Cubic PtPb2 from first principles

This crystal was built from PtIn2 (Fm-3m) by replacing In by Pb.

Method
The geometry is from r2SCAN (our DFT code, 500 eV cutoff) under symmetry constraints. Values from the hybrid HSE06 (our DFT code), PBEsol (VASP) and LDA+SOC (our DFT code) follow a separate relaxation.

Computing times, on virtual CPUs of a shared AMD EPYC server
Method | k-points | One run
r2SCAN (our DFT code) | 11×11×11 | 23 s on 1 CPU
r2SCAN (VASP) | 11×11×11 | not given
PBEsol (VASP) | 11×11×11 | not given
LDA+SOC (our DFT code) | 11×11×11 | 24 s on 1 CPU
SCAN (GPAW) | 11×11×11 | not given
HSE06 (our DFT code) | 9×9×9 | 28 s on 6 CPUs
RPA@r2SCAN (VASP) | n/a | not given
One run is the wall time to compute the 3-atom cell from scratch, at fixed geometry with those k-points, plus any analysis of its bands, orbitals and charges, which differs between methods. The RPA's time for a cell covers about twenty starts of its program, on the primitive cell and several k-meshes, which count as one run.

The Fermi velocity is from interpolated bands, which at times puts it 10 to 20% too low. HSE06 tends to make a metal's bands too wide and its moments too large, so a GGA is often nearer to measurement. The density of states is a broadened average over interpolated bands, and can be 20% or more from the value at the Fermi level itself.

Properties
Property | r2SCAN | HSE06 | PBEsol | LDA+SOC
Formation energy (eV/atom) | −0.234 | −0.272 | −0.155 | −0.106
Volume per atom (Å³) | 25.70 | 25.47 | 25.15 | 24.27
Bulk modulus (GPa) | n/a | 80 | 83 | 92
Density of states at E_F (states/eV per atom) | 0.47 | 0.40 | 0.49 | 0.47
Shear modulus (GPa) | n/a | 18 | 16 | 19
Debye temperature from elasticity (K) | n/a | 134 | 126 | 137
Highest phonon at Γ (cm⁻¹) | 100 | 102 | 104 | 109
Mean Fermi velocity (10⁵ m/s) | 9.2 | 10.7 | 8.7 | 7.5

It has no band gap in r2SCAN, and the states at the Fermi level are mainly Pb p and Pt d. It has none in HSE06 either.

Stability
At 0 K, r2SCAN finds no imaginary vibration at the zone centre. The RPA's numerical error is about 5 meV per atom in a crystal with a clear gap and 15 in one without, or at times three times that, so it doesn't resolve smaller differences. In RPA@r2SCAN (VASP), at the r2SCAN geometry, this crystal's formation energy from the elements is −0.189 eV/atom.

Structure
The crystal is cubic, Fm-3m (No. 225), with a = 6.756 Å. Its sites are Pb 8c (1/4, 1/4, 1/4); Pt 4a (0, 0, 0).